Relaxed structures: BaZn2As2

Films of BaZn2As2 with (101) faces were cut to different thicknesses. Each has the bulk's composition, and bare surfaces. Indices refer to the conventional cell of the ordered crystal (I4/mmm). The in-plane lattice was held at the bulk's, and all atoms relaxed.

BaZn2As2 (I4/mmm), relaxed in PBEsol (VASP):
{"group": "I4/mmm", "cell": {"a": 4.082, "c": 13.324}, "sites": [["As", "4e", 0, 0, 0.3652], ["Ba", "2a", 0, 0, 0], ["Zn", "4d", 0, 0.5, 0.25]]}

BaZn2As2 (I4/mmm), relaxed in PBE (SIESTA):
{"group": "I4/mmm", "cell": {"a": 4.163, "c": 13.536}, "sites": [["As", "4e", 0, 0, 0.3657], ["Ba", "2a", 0, 0, 0], ["Zn", "4d", 0, 0.5, 0.25]]}

The (101) surface of BaZn2As2 (I4/mmm), 3.9 Å film, relaxed in PBEsol (VASP):
5
Lattice="4.0815 0 0 -2.0407 6.969 0 0 0 15.8509" pbc="T T F"
As 0 6.042 6.697
Zn 2.041 4.793 7.101
Ba 0 1.196 7.925
Zn 0 4.568 8.75
As 2.041 3.319 9.154

The (101) surface of BaZn2As2 (I4/mmm), 3.9 Å film, relaxed in PBE (SIESTA):
5
Lattice="4.1634 0 0 -2.0817 7.0805 0 0 0 15.8509" pbc="T T F"
As 0 6.141 6.645
Zn 2.082 4.828 7.086
Ba 0 1.215 7.925
Zn 0 4.683 8.765
As 2.082 3.369 9.206

The (101) surface of BaZn2As2 (I4/mmm), 7.8 Å film, relaxed in PBEsol (VASP):
10
Lattice="4.0815 0 0 -2.0407 6.969 0 0 0 19.7536" pbc="T T F"
As 0 5.973 6.501
Zn 2.041 4.814 7.04
Ba 0 1.072 8.059
Zn 0 5.078 8.877
As 2.041 3.503 9.196
As 2.041 0.085 10.558
Zn 2.041 5.478 10.876
Ba 0 2.516 11.695
Zn 0 5.743 12.713
As 2.041 4.583 13.253

The (101) surface of BaZn2As2 (I4/mmm), 7.8 Å film, relaxed in PBE (SIESTA):
10
Lattice="4.1634 0 0 -2.0817 7.0805 0 0 0 19.7536" pbc="T T F"
As 0 6.053 6.432
Zn 2.082 4.87 7.027
Ba 0 1.08 7.992
Zn 0 5.152 8.865
As 2.082 3.532 9.209
As 2.082 0.113 10.545
Zn 2.082 5.573 10.889
Ba 0 2.565 11.762
Zn 0 5.855 12.727
As 2.082 4.672 13.322

The (101) surface of BaZn2As2 (I4/mmm), 11.7 Å film, relaxed in PBEsol (VASP):
15
Lattice="4.0815 0 0 -2.0407 6.969 0 0 0 23.6563" pbc="T T F"
As 0 5.91 6.497
Zn 2.041 4.778 7.087
Ba 0 1.084 8.001
Zn 0 5.015 8.881
As 2.041 3.458 9.257
As 2.041 0.067 10.469
Zn 2.041 5.525 10.802
Ba 0 2.392 11.828
Zn 0 6.228 12.854
As 2.041 4.717 13.187
As 2.041 1.326 14.399
Zn 2.041 6.738 14.775
Ba 0 3.7 15.655
Zn 2.041 0.006 16.569
As 2.041 5.842 17.159

The (101) surface of BaZn2As2 (I4/mmm), 11.7 Å film, relaxed in PBE (SIESTA):
15
Lattice="4.1634 0 0 -2.0817 7.0805 0 0 0 23.6563" pbc="T T F"
As 0 5.992 6.383
Zn 2.082 4.829 7.012
Ba 0 1.074 7.916
Zn 0 5.083 8.821
As 2.082 3.486 9.216
As 2.082 0.071 10.441
Zn 2.082 5.61 10.78
Ba 0 2.43 11.828
Zn 0 6.331 12.877
As 2.082 4.789 13.215
As 2.082 1.374 14.441
Zn 2.082 6.857 14.836
Ba 0 3.786 15.74
Zn 2.082 0.031 16.644
As 2.082 5.948 17.273
